Relaxed structures: Pb2SnSTe2

In Pb2SnSTe2, one Te atom in 8 (next to 6 Pb) was replaced by Cl, Se or Br. All runs used one cell of 24 atoms, in which the atoms and the lattice relaxed.

Pb2SnSTe2 (P3m1), relaxed in r2SCAN:
{"group": "P3m1", "cell": {"a": 4.445, "c": 11.048}, "sites": [["Pb", "1a", 0, 0, 0.5349], ["Pb", "1c", "2/3", "1/3", 0.1738], ["S", "1c", "2/3", "1/3", 0.661], ["Sn", "1b", "1/3", "2/3", 0.8193], ["Te", "1a", 0, 0, 0.9741], ["Te", "1b", "1/3", "2/3", 0.3369]]}

Pb2SnSTe2 (P3m1), relaxed in PBEsol:
{"group": "P3m1", "cell": {"a": 4.388, "c": 10.754}, "sites": [["Pb", "1a", 0, 0, 0.4751], ["Pb", "1c", "2/3", "1/3", 0.8386], ["S", "1c", "2/3", "1/3", 0.3231], ["Sn", "1b", "1/3", "2/3", 0.1925], ["Te", "1a", 0, 0, 0.0176], ["Te", "1b", "1/3", "2/3", 0.6531]]}

Pb2SnSTe2 (P3m1), relaxed in r2SCAN+rVV10:
{"group": "P3m1", "cell": {"a": 4.423, "c": 10.849}, "sites": [["Pb", "1a", 0, 0, 0.469], ["Pb", "1c", "2/3", "1/3", 0.8311], ["S", "1c", "2/3", "1/3", 0.3328], ["Sn", "1b", "1/3", "2/3", 0.1856], ["Te", "1a", 0, 0, 0.0225], ["Te", "1b", "1/3", "2/3", 0.6588]]}

Cl substituting for Te (next to 6 Pb) in Pb2SnSTe2 (P3m1), 1 in 8, spin-polarized, relaxed in r2SCAN (doubtful: the cells may differ in a second way, such as a distortion that only some of them made, so their differences needn't come from the stated change):
{"group": "P3m1", "cell": {"a": 8.937, "c": 10.836}, "sites": [["Cl", "1a", 0, 0, 0.6542], ["Pb", "1b", "1/3", "2/3", 0.4813], ["Pb", "1c", "2/3", "1/3", 0.8361], ["Pb", "3d", 0.1624, 0.3247, 0.8394], ["Pb", "3d", 0.3436, 0.1718, 0.4744], ["S", "1c", "2/3", "1/3", 0.3407], ["S", "3d", 0.1804, 0.3609, 0.321], ["Sn", "1a", 0, 0, 0.1792], ["Sn", "3d", 0.0176, 0.5088, 0.195], ["Te", "1b", "1/3", "2/3", 0.0041], ["Te", "3d", 0.3268, 0.1634, 0.0171], ["Te", "3d", 0.5037, 0.0075, 0.6546]]}

Cl substituting for Te (next to 6 Pb) in Pb2SnSTe2 (P3m1), 1 in 8, spin-polarized, relaxed in PBEsol:
{"group": "P3m1", "cell": {"a": 8.751, "c": 10.727}, "sites": [["Cl", "1a", 0, 0, 0.6456], ["Pb", "1b", "1/3", "2/3", 0.4745], ["Pb", "1c", "2/3", "1/3", 0.837], ["Pb", "3d", 0.1638, 0.3277, 0.8367], ["Pb", "3d", 0.3349, 0.1674, 0.473], ["S", "1c", "2/3", "1/3", 0.3331], ["S", "3d", 0.1685, 0.3371, 0.3253], ["Sn", "1a", 0, 0, 0.1901], ["Sn", "3d", 0.0032, 0.5016, 0.1923], ["Te", "1b", "1/3", "2/3", 0.0073], ["Te", "3d", 0.334, 0.167, 0.0209], ["Te", "3d", 0.5001, 0.0001, 0.6559]]}

Cl substituting for Te (next to 6 Pb) in Pb2SnSTe2 (P3m1), 1 in 8, spin-polarized, relaxed in r2SCAN+rVV10 (doubtful: the cells may differ in a second way, such as a distortion that only some of them made, so their differences needn't come from the stated change):
{"group": "P3m1", "cell": {"a": 8.822, "c": 10.787}, "sites": [["Cl", "1a", 0, 0, 0.6452], ["Pb", "1b", "1/3", "2/3", 0.4763], ["Pb", "1c", "2/3", "1/3", 0.8369], ["Pb", "3d", 0.1635, 0.327, 0.8371], ["Pb", "3d", 0.3361, 0.168, 0.4732], ["S", "1c", "2/3", "1/3", 0.3349], ["S", "3d", 0.171, 0.3421, 0.3248], ["Sn", "1a", 0, 0, 0.1876], ["Sn", "3d", 0.0055, 0.5028, 0.1924], ["Te", "1b", "1/3", "2/3", 0.0062], ["Te", "3d", 0.3328, 0.1664, 0.0206], ["Te", "3d", 0.5008, 0.0016, 0.6561]]}

Se substituting for Te (next to 6 Pb) in Pb2SnSTe2 (P3m1), 1 in 8, relaxed in r2SCAN (doubtful: the cells may differ in a second way, such as a distortion that only some of them made, so their differences needn't come from the stated change):
{"group": "P3m1", "cell": {"a": 8.875, "c": 10.892}, "sites": [["Pb", "1b", "1/3", "2/3", 0.4712], ["Pb", "1c", "2/3", "1/3", 0.836], ["Pb", "3d", 0.1684, 0.3368, 0.8359], ["Pb", "3d", 0.3121, 0.1561, 0.4844], ["S", "1c", "2/3", "1/3", 0.3176], ["S", "3d", 0.1605, 0.3209, 0.3275], ["Se", "1a", 0, 0, 0.6459], ["Sn", "1a", 0, 0, 0.1938], ["Sn", "3d", 0.5081, 0.0162, 0.191], ["Te", "1b", "1/3", "2/3", 0.0072], ["Te", "3d", 0.0044, 0.5022, 0.6539], ["Te", "3d", 0.3367, 0.1683, 0.0167]]}

Se substituting for Te (next to 6 Pb) in Pb2SnSTe2 (P3m1), 1 in 8, relaxed in PBEsol:
{"group": "P3m1", "cell": {"a": 8.723, "c": 10.719}, "sites": [["Pb", "1b", "1/3", "2/3", 0.4749], ["Pb", "1c", "2/3", "1/3", 0.8409], ["Pb", "3d", 0.1621, 0.3241, 0.8325], ["Pb", "3d", 0.3239, 0.1619, 0.4797], ["S", "1c", "2/3", "1/3", 0.3271], ["S", "3d", 0.1659, 0.3318, 0.3247], ["Se", "1a", 0, 0, 0.6492], ["Sn", "1a", 0, 0, 0.1931], ["Sn", "3d", 0.5004, 0.0008, 0.1917], ["Te", "1b", "1/3", "2/3", 0.0083], ["Te", "3d", 0.0008, 0.5004, 0.6546], ["Te", "3d", 0.3334, 0.1667, 0.0189]]}

Se substituting for Te (next to 6 Pb) in Pb2SnSTe2 (P3m1), 1 in 8, relaxed in r2SCAN+rVV10 (doubtful: the cells may differ in a second way, such as a distortion that only some of them made, so their differences needn't come from the stated change):
{"group": "P3m1", "cell": {"a": 8.801, "c": 10.802}, "sites": [["Pb", "1b", "1/3", "2/3", 0.4733], ["Pb", "1c", "2/3", "1/3", 0.837], ["Pb", "3d", 0.1651, 0.3302, 0.8364], ["Pb", "3d", 0.3183, 0.1592, 0.4835], ["S", "1c", "2/3", "1/3", 0.3236], ["S", "3d", 0.1663, 0.3325, 0.3236], ["Se", "1a", 0, 0, 0.6471], ["Sn", "1a", 0, 0, 0.1902], ["Sn", "3d", 0.5032, 0.0064, 0.1938], ["Te", "1b", "1/3", "2/3", 0.008], ["Te", "3d", 0.0008, 0.5004, 0.653], ["Te", "3d", 0.3338, 0.1669, 0.0167]]}

Br substituting for Te (next to 6 Pb) in Pb2SnSTe2 (P3m1), 1 in 8, spin-polarized, relaxed in r2SCAN (doubtful: the cells may differ in a second way, such as a distortion that only some of them made, so their differences needn't come from the stated change):
{"group": "P3m1", "cell": {"a": 8.985, "c": 10.84}, "sites": [["Br", "1a", 0, 0, 0.6516], ["Pb", "1b", "1/3", "2/3", 0.4822], ["Pb", "1c", "2/3", "1/3", 0.8339], ["Pb", "3d", 0.1642, 0.3284, 0.8426], ["Pb", "3d", 0.3487, 0.1744, 0.4721], ["S", "1c", "2/3", "1/3", 0.3377], ["S", "3d", 0.1822, 0.3644, 0.3215], ["Sn", "1a", 0, 0, 0.1759], ["Sn", "3d", 0.0201, 0.5101, 0.1964], ["Te", "1b", "1/3", "2/3", 0.0067], ["Te", "3d", 0.3261, 0.1631, 0.017], ["Te", "3d", 0.5043, 0.0087, 0.6543]]}

Br substituting for Te (next to 6 Pb) in Pb2SnSTe2 (P3m1), 1 in 8, spin-polarized, relaxed in PBEsol:
{"group": "P3m1", "cell": {"a": 8.78, "c": 10.736}, "sites": [["Br", "1a", 0, 0, 0.65], ["Pb", "1b", "1/3", "2/3", 0.4746], ["Pb", "1c", "2/3", "1/3", 0.8363], ["Pb", "3d", 0.1667, 0.3334, 0.8395], ["Pb", "3d", 0.3388, 0.1694, 0.4701], ["S", "1c", "2/3", "1/3", 0.3302], ["S", "3d", 0.1687, 0.3375, 0.3249], ["Sn", "1a", 0, 0, 0.1897], ["Sn", "3d", 0.0031, 0.5015, 0.1925], ["Te", "1b", "1/3", "2/3", 0.0121], ["Te", "3d", 0.3337, 0.1669, 0.0203], ["Te", "3d", 0.5003, 0.0006, 0.6551]]}

Br substituting for Te (next to 6 Pb) in Pb2SnSTe2 (P3m1), 1 in 8, spin-polarized, relaxed in r2SCAN+rVV10 (doubtful: the cells may differ in a second way, such as a distortion that only some of them made, so their differences needn't come from the stated change):
{"group": "P3m1", "cell": {"a": 8.857, "c": 10.791}, "sites": [["Br", "1a", 0, 0, 0.6493], ["Pb", "1b", "1/3", "2/3", 0.4768], ["Pb", "1c", "2/3", "1/3", 0.8358], ["Pb", "3d", 0.1662, 0.3324, 0.8404], ["Pb", "3d", 0.3406, 0.1703, 0.4704], ["S", "1c", "2/3", "1/3", 0.3322], ["S", "3d", 0.1723, 0.3445, 0.324], ["Sn", "1a", 0, 0, 0.1863], ["Sn", "3d", 0.0066, 0.5033, 0.1932], ["Te", "1b", "1/3", "2/3", 0.0105], ["Te", "3d", 0.3321, 0.166, 0.0199], ["Te", "3d", 0.5013, 0.0026, 0.6552]]}
